Relaxed structures: InGa3Te4

In InGa3Te4, one Ga atom in 12 (site 1 of 3) was replaced by Fe, Zn or Pb. All runs used one cell of 32 atoms, in which the atoms and the lattice relaxed.

Fe substituting for Ga (site 1 of 3) in InGa3Te4 (P3m1), 1 in 12, spin-polarized, relaxed in PBE+D3(BJ) (GPAW):
{"group": "P3m1", "cell": {"a": 8.289, "c": 16.45}, "sites": [["Fe", "1c", "2/3", "1/3", 0.9004], ["Ga", "1a", 0, 0, 0.4285], ["Ga", "1a", 0, 0, 0.5775], ["Ga", "3d", 0.0018, 0.5009, 0.4278], ["Ga", "3d", 0.002, 0.501, 0.5772], ["Ga", "3d", 0.1672, 0.3344, 0.9164], ["In", "1c", "2/3", "1/3", 0.0598], ["In", "3d", 0.1676, 0.3352, 0.0753], ["Te", "1a", 0, 0, 0.164], ["Te", "1a", 0, 0, 0.8426], ["Te", "1b", "1/3", "2/3", 0.3503], ["Te", "1b", "1/3", "2/3", 0.6546], ["Te", "3d", 0.3333, 0.1666, 0.3528], ["Te", "3d", 0.3338, 0.1669, 0.6526], ["Te", "3d", 0.5021, 0.0041, 0.8442], ["Te", "3d", 0.5047, 0.0093, 0.161]]}

Zn substituting for Ga (site 1 of 3) in InGa3Te4 (P3m1), 1 in 12, spin-polarized, relaxed in PBE+D3(BJ) (GPAW):
{"group": "P3m1", "cell": {"a": 8.289, "c": 16.45}, "sites": [["Ga", "1a", 0, 0, 0.4279], ["Ga", "1a", 0, 0, 0.5773], ["Ga", "3d", 0.0008, 0.5004, 0.4275], ["Ga", "3d", 0.001, 0.5005, 0.5768], ["Ga", "3d", 0.1696, 0.3393, 0.9152], ["In", "1c", "2/3", "1/3", 0.0659], ["In", "3d", 0.1689, 0.3378, 0.0744], ["Te", "1a", 0, 0, 0.1611], ["Te", "1a", 0, 0, 0.8445], ["Te", "1b", "1/3", "2/3", 0.3513], ["Te", "1b", "1/3", "2/3", 0.6528], ["Te", "3d", 0.0003, 0.5001, 0.8413], ["Te", "3d", 0.3332, 0.1666, 0.3522], ["Te", "3d", 0.3339, 0.1669, 0.6524], ["Te", "3d", 0.5023, 0.0047, 0.1635], ["Zn", "1c", "2/3", "1/3", 0.9094]]}

Pb substituting for Ga (site 1 of 3) in InGa3Te4 (P3m1), 1 in 12, spin-polarized, relaxed in PBE+D3(BJ) (GPAW):
{"group": "P3m1", "cell": {"a": 8.338, "c": 16.824}, "sites": [["Ga", "1a", 0, 0, 0.428], ["Ga", "1a", 0, 0, 0.5744], ["Ga", "3d", 0.1699, 0.3399, 0.9152], ["Ga", "3d", 0.5015, 0.003, 0.428], ["Ga", "3d", 0.5016, 0.0032, 0.5737], ["In", "1c", "2/3", "1/3", 0.0974], ["In", "3d", 0.1698, 0.3396, 0.0714], ["Pb", "1c", "2/3", "1/3", 0.9211], ["Te", "1a", 0, 0, 0.1544], ["Te", "1a", 0, 0, 0.8461], ["Te", "1b", "1/3", "2/3", 0.3574], ["Te", "1b", "1/3", "2/3", 0.6442], ["Te", "3d", 0.0168, 0.5084, 0.1683], ["Te", "3d", 0.0214, 0.5107, 0.8337], ["Te", "3d", 0.3329, 0.1664, 0.3535], ["Te", "3d", 0.3332, 0.1666, 0.6486]]}
